Relaxed structures: AuCu3In

Films of AuCu3In with (001) faces were cut to different thicknesses. Each has the bulk's composition, and bare surfaces. Indices refer to the conventional cell of the ordered crystal (Imma). The in-plane lattice was held at the bulk's, and all atoms relaxed.

AuCu3In (Imma), relaxed in PBEsol:
{"group": "Imma", "cell": {"a": 4.092, "b": 5.538, "c": 12.705}, "sites": [["Au", "4e", 0, 0.25, 0.8924], ["Cu", "4b", 0, 0, 0.5], ["Cu", "8h", 0, 0.018, 0.6967], ["In", "4e", 0, 0.25, 0.1159]]}

The (001) surface of AuCu3In (Imma), 6.4 Å film, relaxed in r2SCAN:
10
Lattice="4.1212 0 0 0 5.5648 0 0 0 18.0112" pbc="T T F"
Cu 1.03 1.268 6.626
Cu 1.03 4.296 6.626
In 3.091 2.782 7.241
Au 3.091 0 7.738
Cu 1.03 1.391 9.006
Cu 1.03 4.174 9.006
Au 3.091 2.782 10.274
In 3.091 0 10.77
Cu 1.03 1.514 11.385
Cu 1.03 4.051 11.385

The (001) surface of AuCu3In (Imma), 6.4 Å film, relaxed in PBEsol:
10
Lattice="4.0916 0 0 0 5.5383 0 0 0 18.0112" pbc="T T F"
Cu 1.023 1.26 6.629
Cu 1.023 4.278 6.629
In 3.069 2.769 7.269
Au 3.069 0 7.751
Cu 1.023 1.385 9.006
Cu 1.023 4.154 9.006
Au 3.069 2.769 10.26
In 3.069 0 10.742
Cu 1.023 1.509 11.382
Cu 1.023 4.029 11.382

The (001) surface of AuCu3In (Imma), 12.7 Å film, relaxed in r2SCAN:
20
Lattice="4.1212 0 0 0 5.5648 0 0 0 24.3852" pbc="T T F"
Cu 1.03 1.298 6.66
Cu 1.03 4.267 6.66
In 3.091 2.782 7.299
Au 3.091 0 7.61
Cu 1.03 1.363 9.085
Cu 1.03 4.201 9.085
Au 3.091 2.782 10.259
In 3.091 0 10.517
Cu 1.03 1.524 11.541
Cu 1.03 4.04 11.541
Cu 3.091 1.524 12.844
Cu 3.091 4.04 12.844
In 1.03 0 13.868
Au 1.03 2.782 14.126
Cu 3.091 1.363 15.3
Cu 3.091 4.201 15.3
Au 1.03 0 16.776
In 1.03 2.782 17.087
Cu 3.091 1.298 17.726
Cu 3.091 4.267 17.726

The (001) surface of AuCu3In (Imma), 12.7 Å film, relaxed in PBEsol:
20
Lattice="4.0916 0 0 0 5.5383 0 0 0 24.3852" pbc="T T F"
Cu 1.023 1.285 6.675
Cu 1.023 4.254 6.675
In 3.069 2.769 7.333
Au 3.069 0 7.656
Cu 1.023 1.363 9.093
Cu 1.023 4.175 9.093
Au 3.069 2.769 10.266
In 3.069 0 10.533
Cu 1.023 1.52 11.542
Cu 1.023 4.018 11.542
Cu 3.069 1.52 12.843
Cu 3.069 4.018 12.843
In 1.023 0 13.852
Au 1.023 2.769 14.119
Cu 3.069 1.363 15.292
Cu 3.069 4.175 15.292
Au 1.023 0 16.729
In 1.023 2.769 17.052
Cu 3.069 1.285 17.711
Cu 3.069 4.254 17.711

The (001) surface of AuCu3In (Imma), 19.1 Å film, relaxed in r2SCAN:
30
Lattice="4.1212 0 0 0 5.5648 0 0 0 30.7593" pbc="T T F"
Cu 1.03 1.299 6.64
Cu 1.03 4.266 6.64
In 3.091 2.782 7.284
Au 3.091 0 7.581
Cu 1.03 1.367 9.069
Cu 1.03 4.198 9.069
Au 3.091 2.782 10.26
In 3.091 0 10.498
Cu 1.03 1.513 11.527
Cu 1.03 4.052 11.527
Cu 3.091 1.503 12.859
Cu 3.091 4.062 12.859
In 1.03 0 13.89
Au 1.03 2.782 14.02
Cu 3.091 1.391 15.38
Cu 3.091 4.174 15.38
Au 1.03 0 16.739
In 1.03 2.782 16.869
Cu 3.091 1.279 17.9
Cu 3.091 4.285 17.9
Cu 1.03 1.269 19.232
Cu 1.03 4.295 19.232
In 3.091 2.782 20.262
Au 3.091 0 20.499
Cu 1.03 1.416 21.691
Cu 1.03 4.149 21.691
Au 3.091 2.782 23.178
In 3.091 0 23.475
Cu 1.03 1.484 24.12
Cu 1.03 4.081 24.12

The (001) surface of AuCu3In (Imma), 19.1 Å film, relaxed in PBEsol:
30
Lattice="4.0916 0 0 0 5.5383 0 0 0 30.7593" pbc="T T F"
Cu 1.023 1.285 6.673
Cu 1.023 4.253 6.673
In 3.069 2.769 7.337
Au 3.069 0 7.647
Cu 1.023 1.366 9.094
Cu 1.023 4.173 9.094
Au 3.069 2.769 10.284
In 3.069 0 10.532
Cu 1.023 1.51 11.546
Cu 1.023 4.028 11.546
Cu 3.069 1.501 12.874
Cu 3.069 4.038 12.874
In 1.023 0 13.891
Au 1.023 2.769 14.038
Cu 3.069 1.385 15.38
Cu 3.069 4.154 15.38
Au 1.023 0 16.722
In 1.023 2.769 16.868
Cu 3.069 1.268 17.886
Cu 3.069 4.27 17.886
Cu 1.023 1.259 19.214
Cu 1.023 4.279 19.214
In 3.069 2.769 20.227
Au 3.069 0 20.475
Cu 1.023 1.404 21.665
Cu 1.023 4.135 21.665
Au 3.069 2.769 23.112
In 3.069 0 23.422
Cu 1.023 1.484 24.086
Cu 1.023 4.055 24.086
